Relaxed structures: GaAl3B2N6

One point defect at a time was put into GaAl3B2N6: B vacancy (site 2 of 2); Ga-on-Al antisite (site 1 of 3). The perfect cell has 36 atoms. Its lattice was held, and the atoms relaxed.

GaAl3B2N6 (Cm), relaxed in PBEsol (VASP):
{"group": "Cm", "cell": {"a": 10.885, "b": 2.928, "c": 6.978, "beta": 104.54}, "sites": [["Al", "2a", 0.0646, 0, 0.6209], ["Al", "2a", 0.1185, 0, 0.2171], ["Al", "2a", 0.4339, 0, 0.8862], ["B", "2a", 0.2189, 0.5, 0.9224], ["B", "2a", 0.2811, 0.5, 0.5659], ["Ga", "2a", 0.3813, 0, 0.2842], ["N", "2a", 0.0151, 0.5, 0.155], ["N", "2a", 0.0824, 0.5, 0.7857], ["N", "2a", 0.1985, 0, 0.4927], ["N", "2a", 0.2353, 0, 0.0564], ["N", "2a", 0.3257, 0.5, 0.7988], ["N", "2a", 0.3947, 0.5, 0.4646]]}

A neutral B vacancy (site 2 of 2) in GaAl3B2N6 (Cm), 36-atom cell, spin-polarized, relaxed in PBEsol (VASP):
35
Lattice="-1.8426 0 6.7308 5.4421 -4.3927 0.073 5.4421 4.3927 0.073" pbc="T T T"
N 2.47 0 0.457
N 7.858 -1.943 0.657
N 7.858 1.943 0.657
N 5.281 -2.948 1.09
N 5.343 0 1.133
N 5.281 2.948 1.09
Al 0.874 0 1.471
Al 6.301 -1.507 1.559
Al 6.301 1.507 1.559
Ga 3.631 -2.87 1.954
Ga 3.643 0 2.021
Ga 3.631 2.87 1.954
N 8.879 0 3.125
N 3.467 -1.458 3.241
N 3.467 1.458 3.241
N 1.254 0 3.332
N 6.701 -1.471 3.41
N 6.701 1.471 3.41
B 2.023 -1.452 3.855
B 7.481 0 3.856
B 2.023 1.452 3.855
Al -0.474 0 4.144
Al 5.055 -1.452 4.322
Al 5.055 1.452 4.322
N 4.726 0 5.328
N 7.766 0 5.322
N 4.9 -2.954 5.356
N 2.048 -1.461 5.421
N 2.048 1.461 5.421
N 4.9 2.954 5.356
Al 3.095 -2.912 6.003
Al 3.095 2.912 6.003
Al 3.038 0 6.051
B 0.68 -1.45 6.215
B 0.68 1.45 6.215

A neutral Ga-on-Al antisite (site 1 of 3) in GaAl3B2N6 (Cm), 36-atom cell, relaxed in PBEsol (VASP):
36
Lattice="-1.8426 0 6.7308 5.4421 -4.3927 0.073 5.4421 4.3927 0.073" pbc="T T T"
N 2.455 -0.001 0.415
N 7.887 -1.464 0.488
N 7.897 1.465 0.488
N 5.316 -2.93 1.119
N 5.316 0.002 1.119
N 5.326 2.928 1.163
Al 0.893 0.006 1.483
Al 6.324 -1.464 1.554
Al 6.335 1.459 1.556
Ga 3.623 -2.931 1.97
Ga 3.623 0.003 1.97
Ga 3.615 2.928 1.969
N 3.44 -1.464 3.183
N 3.437 1.466 3.189
N 1.258 0.007 3.344
N 8.879 -0.001 3.262
N 6.69 -1.464 3.419
N 6.7 1.457 3.417
B 2.012 1.46 3.847
B 2.023 -1.464 3.851
B 7.454 0.005 3.92
Al -0.436 0.007 4.177
Al 4.998 -1.464 4.265
Al 5.007 1.457 4.25
N 4.945 2.928 5.345
N 4.884 -2.932 5.373
N 2.083 -1.464 5.425
N 4.884 0.003 5.373
N 2.053 1.445 5.418
N 7.495 0.02 5.491
Al 3.09 -2.93 6.03
Al 3.09 0.001 6.03
Ga 3.12 2.928 6.019
B 0.698 -1.464 6.24
B 0.673 1.464 6.242
B 6.116 0.001 6.315
